Relaxed structures: Zn2SeTe

In Zn2SeTe, every Zn atom was replaced by Mg or Cd. Each began in the structure of Zn2SeTe, and the atoms and the lattice relaxed within its symmetry.

Zn2SeTe (Pmn21), relaxed in r2SCAN (VASP):
{"group": "Pmn2_1", "cell": {"a": 4.157, "b": 7.203, "c": 6.828}, "sites": [["Se", "2a", 0, 0.4251, 0.1215], ["Te", "2a", 0, 0.0885, 0.6291], ["Zn", "2a", 0, 0.1004, 0.0129], ["Zn", "2a", 0, 0.4285, 0.4865]]}

Zn2SeTe (Pmn21), relaxed in PBEsol+D3 (SIESTA):
{"group": "Pmn2_1", "cell": {"a": 4.142, "b": 7.168, "c": 6.754}, "sites": [["Se", "2a", 0, 0.427, 0.1205], ["Te", "2a", 0, 0.0908, 0.6285], ["Zn", "2a", 0, 0.1016, 0.016], ["Zn", "2a", 0, 0.4321, 0.485]]}

Mg2SeTe (Pmn21), relaxed in PBEsol+D3 (SIESTA):
{"group": "Pmn2_1", "cell": {"a": 4.374, "b": 7.635, "c": 6.992}, "sites": [["Mg", "2a", 0, 0.0973, 0.0227], ["Mg", "2a", 0, 0.4382, 0.4852], ["Se", "2a", 0, 0.423, 0.1163], ["Te", "2a", 0, 0.0987, 0.6258]]}

Cd2SeTe (Pmn21), relaxed in PBEsol (VASP):
{"group": "Pmn2_1", "cell": {"a": 4.447, "b": 7.699, "c": 7.267}, "sites": [["Cd", "2a", 0, 0.0987, 0.0144], ["Cd", "2a", 0, 0.4289, 0.486], ["Se", "2a", 0, 0.4261, 0.1203], ["Te", "2a", 0, 0.0903, 0.6292]]}

Cd2SeTe (Pmn21), relaxed in PBEsol+D3 (SIESTA):
{"group": "Pmn2_1", "cell": {"a": 4.411, "b": 7.658, "c": 7.175}, "sites": [["Cd", "2a", 0, 0.0944, 0.0176], ["Cd", "2a", 0, 0.4349, 0.4845], ["Se", "2a", 0, 0.4228, 0.1186], ["Te", "2a", 0, 0.0963, 0.6293]]}
